Relaxed structures: InGa7Se5S3

Hydrostatic pressure was applied to InGa7Se5S3. The atoms and the lattice relaxed at each pressure.

InGa7Se5S3 (P3m1), relaxed in HSE06+D3 (VASP):
{"group": "P3m1", "cell": {"a": 3.728, "c": 32.427}, "sites": [["Ga", "1a", 0, 0, 0.2932], ["Ga", "1a", 0, 0, 0.7077], ["Ga", "1a", 0, 0, 0.7833], ["Ga", "1b", "1/3", "2/3", 0.0369], ["Ga", "1b", "1/3", "2/3", 0.4628], ["Ga", "1b", "1/3", "2/3", 0.5384], ["Ga", "1b", "1/3", "2/3", 0.9615], ["In", "1a", 0, 0, 0.2123], ["S", "1a", 0, 0, 0.432], ["S", "1c", "2/3", "1/3", 0.1742], ["S", "1c", "2/3", "1/3", 0.6768], ["Se", "1a", 0, 0, 0.0728], ["Se", "1a", 0, 0, 0.5743], ["Se", "1a", 0, 0, 0.9254], ["Se", "1c", "2/3", "1/3", 0.3292], ["Se", "1c", "2/3", "1/3", 0.8192]]}

InGa7Se5S3 (P3m1), at 1.5 GPa, relaxed in HSE06+D3 (VASP):
{"group": "P3m1", "cell": {"a": 3.699, "c": 31.3}, "sites": [["Ga", "1a", 0, 0, 0.2944], ["Ga", "1a", 0, 0, 0.7072], ["Ga", "1a", 0, 0, 0.785], ["Ga", "1b", "1/3", "2/3", 0.0374], ["Ga", "1b", "1/3", "2/3", 0.4617], ["Ga", "1b", "1/3", "2/3", 0.5396], ["Ga", "1b", "1/3", "2/3", 0.9597], ["In", "1a", 0, 0, 0.2112], ["S", "1a", 0, 0, 0.4296], ["S", "1c", "2/3", "1/3", 0.1714], ["S", "1c", "2/3", "1/3", 0.6751], ["Se", "1a", 0, 0, 0.0746], ["Se", "1a", 0, 0, 0.5768], ["Se", "1a", 0, 0, 0.9222], ["Se", "1c", "2/3", "1/3", 0.3319], ["Se", "1c", "2/3", "1/3", 0.8224]]}

InGa7Se5S3 (P3m1), at 1.5 GPa, relaxed in rev-vdW-DF2 (VASP):
{"group": "P3m1", "cell": {"a": 3.724, "c": 30.926}, "sites": [["Ga", "1a", 0, 0, 0.2953], ["Ga", "1a", 0, 0, 0.7065], ["Ga", "1a", 0, 0, 0.7853], ["Ga", "1b", "1/3", "2/3", 0.038], ["Ga", "1b", "1/3", "2/3", 0.461], ["Ga", "1b", "1/3", "2/3", 0.5398], ["Ga", "1b", "1/3", "2/3", 0.9593], ["In", "1a", 0, 0, 0.2109], ["S", "1a", 0, 0, 0.4278], ["S", "1c", "2/3", "1/3", 0.1695], ["S", "1c", "2/3", "1/3", 0.6732], ["Se", "1a", 0, 0, 0.0765], ["Se", "1a", 0, 0, 0.5784], ["Se", "1a", 0, 0, 0.9205], ["Se", "1c", "2/3", "1/3", 0.3341], ["Se", "1c", "2/3", "1/3", 0.824]]}

InGa7Se5S3 (P3m1), at 1.5 GPa, relaxed in r2SCAN+D3(BJ) (VASP):
{"group": "P3m1", "cell": {"a": 3.695, "c": 30.995}, "sites": [["Ga", "1a", 0, 0, 0.2952], ["Ga", "1a", 0, 0, 0.7069], ["Ga", "1a", 0, 0, 0.7849], ["Ga", "1b", "1/3", "2/3", 0.0372], ["Ga", "1b", "1/3", "2/3", 0.4616], ["Ga", "1b", "1/3", "2/3", 0.5396], ["Ga", "1b", "1/3", "2/3", 0.9594], ["In", "1a", 0, 0, 0.2115], ["S", "1a", 0, 0, 0.4291], ["S", "1c", "2/3", "1/3", 0.1708], ["S", "1c", "2/3", "1/3", 0.6744], ["Se", "1a", 0, 0, 0.0749], ["Se", "1a", 0, 0, 0.5773], ["Se", "1a", 0, 0, 0.9215], ["Se", "1c", "2/3", "1/3", 0.3331], ["Se", "1c", "2/3", "1/3", 0.8227]]}

InGa7Se5S3 (P3m1), at 3 GPa, relaxed in HSE06+D3 (VASP):
{"group": "P3m1", "cell": {"a": 3.671, "c": 30.586}, "sites": [["Ga", "1a", 0, 0, 0.2952], ["Ga", "1a", 0, 0, 0.7063], ["Ga", "1a", 0, 0, 0.7856], ["Ga", "1b", "1/3", "2/3", 0.0381], ["Ga", "1b", "1/3", "2/3", 0.461], ["Ga", "1b", "1/3", "2/3", 0.5402], ["Ga", "1b", "1/3", "2/3", 0.959], ["In", "1a", 0, 0, 0.2107], ["S", "1a", 0, 0, 0.4281], ["S", "1c", "2/3", "1/3", 0.1696], ["S", "1c", "2/3", "1/3", 0.6734], ["Se", "1a", 0, 0, 0.0763], ["Se", "1a", 0, 0, 0.5784], ["Se", "1a", 0, 0, 0.9206], ["Se", "1c", "2/3", "1/3", 0.3337], ["Se", "1c", "2/3", "1/3", 0.8239]]}

InGa7Se5S3 (P3m1), at 3 GPa, relaxed in rev-vdW-DF2 (VASP):
{"group": "P3m1", "cell": {"a": 3.695, "c": 30.393}, "sites": [["Ga", "1a", 0, 0, 0.2958], ["Ga", "1a", 0, 0, 0.7059], ["Ga", "1a", 0, 0, 0.7856], ["Ga", "1b", "1/3", "2/3", 0.0384], ["Ga", "1b", "1/3", "2/3", 0.4607], ["Ga", "1b", "1/3", "2/3", 0.5404], ["Ga", "1b", "1/3", "2/3", 0.9589], ["In", "1a", 0, 0, 0.2105], ["S", "1a", 0, 0, 0.4267], ["S", "1c", "2/3", "1/3", 0.1681], ["S", "1c", "2/3", "1/3", 0.6719], ["Se", "1a", 0, 0, 0.0777], ["Se", "1a", 0, 0, 0.5796], ["Se", "1a", 0, 0, 0.9192], ["Se", "1c", "2/3", "1/3", 0.3354], ["Se", "1c", "2/3", "1/3", 0.8251]]}

InGa7Se5S3 (P3m1), at 3 GPa, relaxed in r2SCAN+D3(BJ) (VASP):
{"group": "P3m1", "cell": {"a": 3.669, "c": 30.44}, "sites": [["Ga", "1a", 0, 0, 0.2958], ["Ga", "1a", 0, 0, 0.7061], ["Ga", "1a", 0, 0, 0.7851], ["Ga", "1b", "1/3", "2/3", 0.0379], ["Ga", "1b", "1/3", "2/3", 0.4611], ["Ga", "1b", "1/3", "2/3", 0.5401], ["Ga", "1b", "1/3", "2/3", 0.9591], ["In", "1a", 0, 0, 0.2112], ["S", "1a", 0, 0, 0.4279], ["S", "1c", "2/3", "1/3", 0.1695], ["S", "1c", "2/3", "1/3", 0.6729], ["Se", "1a", 0, 0, 0.0763], ["Se", "1a", 0, 0, 0.5785], ["Se", "1a", 0, 0, 0.9204], ["Se", "1c", "2/3", "1/3", 0.3345], ["Se", "1c", "2/3", "1/3", 0.8236]]}

InGa7Se5S3 (P3m1), at 4.5 GPa, relaxed in HSE06+D3 (VASP):
{"group": "P3m1", "cell": {"a": 3.648, "c": 30.156}, "sites": [["Ga", "1a", 0, 0, 0.2956], ["Ga", "1a", 0, 0, 0.7059], ["Ga", "1a", 0, 0, 0.7859], ["Ga", "1b", "1/3", "2/3", 0.0384], ["Ga", "1b", "1/3", "2/3", 0.4607], ["Ga", "1b", "1/3", "2/3", 0.5407], ["Ga", "1b", "1/3", "2/3", 0.9586], ["In", "1a", 0, 0, 0.2103], ["S", "1a", 0, 0, 0.4272], ["S", "1c", "2/3", "1/3", 0.1685], ["S", "1c", "2/3", "1/3", 0.6724], ["Se", "1a", 0, 0, 0.0772], ["Se", "1a", 0, 0, 0.5796], ["Se", "1a", 0, 0, 0.9194], ["Se", "1c", "2/3", "1/3", 0.3347], ["Se", "1c", "2/3", "1/3", 0.8249]]}

InGa7Se5S3 (P3m1), at 4.5 GPa, relaxed in rev-vdW-DF2 (VASP):
{"group": "P3m1", "cell": {"a": 3.668, "c": 30.008}, "sites": [["Ga", "1a", 0, 0, 0.2962], ["Ga", "1a", 0, 0, 0.7056], ["Ga", "1a", 0, 0, 0.7857], ["Ga", "1b", "1/3", "2/3", 0.0386], ["Ga", "1b", "1/3", "2/3", 0.4605], ["Ga", "1b", "1/3", "2/3", 0.5407], ["Ga", "1b", "1/3", "2/3", 0.9585], ["In", "1a", 0, 0, 0.2105], ["S", "1a", 0, 0, 0.426], ["S", "1c", "2/3", "1/3", 0.1672], ["S", "1c", "2/3", "1/3", 0.671], ["Se", "1a", 0, 0, 0.0785], ["Se", "1a", 0, 0, 0.5805], ["Se", "1a", 0, 0, 0.9183], ["Se", "1c", "2/3", "1/3", 0.3365], ["Se", "1c", "2/3", "1/3", 0.8259]]}

InGa7Se5S3 (P3m1), at 4.5 GPa, relaxed in r2SCAN+D3(BJ) (VASP):
{"group": "P3m1", "cell": {"a": 3.645, "c": 30.048}, "sites": [["Ga", "1a", 0, 0, 0.2961], ["Ga", "1a", 0, 0, 0.7061], ["Ga", "1a", 0, 0, 0.7856], ["Ga", "1b", "1/3", "2/3", 0.038], ["Ga", "1b", "1/3", "2/3", 0.4607], ["Ga", "1b", "1/3", "2/3", 0.5403], ["Ga", "1b", "1/3", "2/3", 0.9586], ["In", "1a", 0, 0, 0.2109], ["S", "1a", 0, 0, 0.427], ["S", "1c", "2/3", "1/3", 0.1684], ["S", "1c", "2/3", "1/3", 0.6723], ["Se", "1a", 0, 0, 0.0771], ["Se", "1a", 0, 0, 0.5793], ["Se", "1a", 0, 0, 0.9194], ["Se", "1c", "2/3", "1/3", 0.3354], ["Se", "1c", "2/3", "1/3", 0.8248]]}
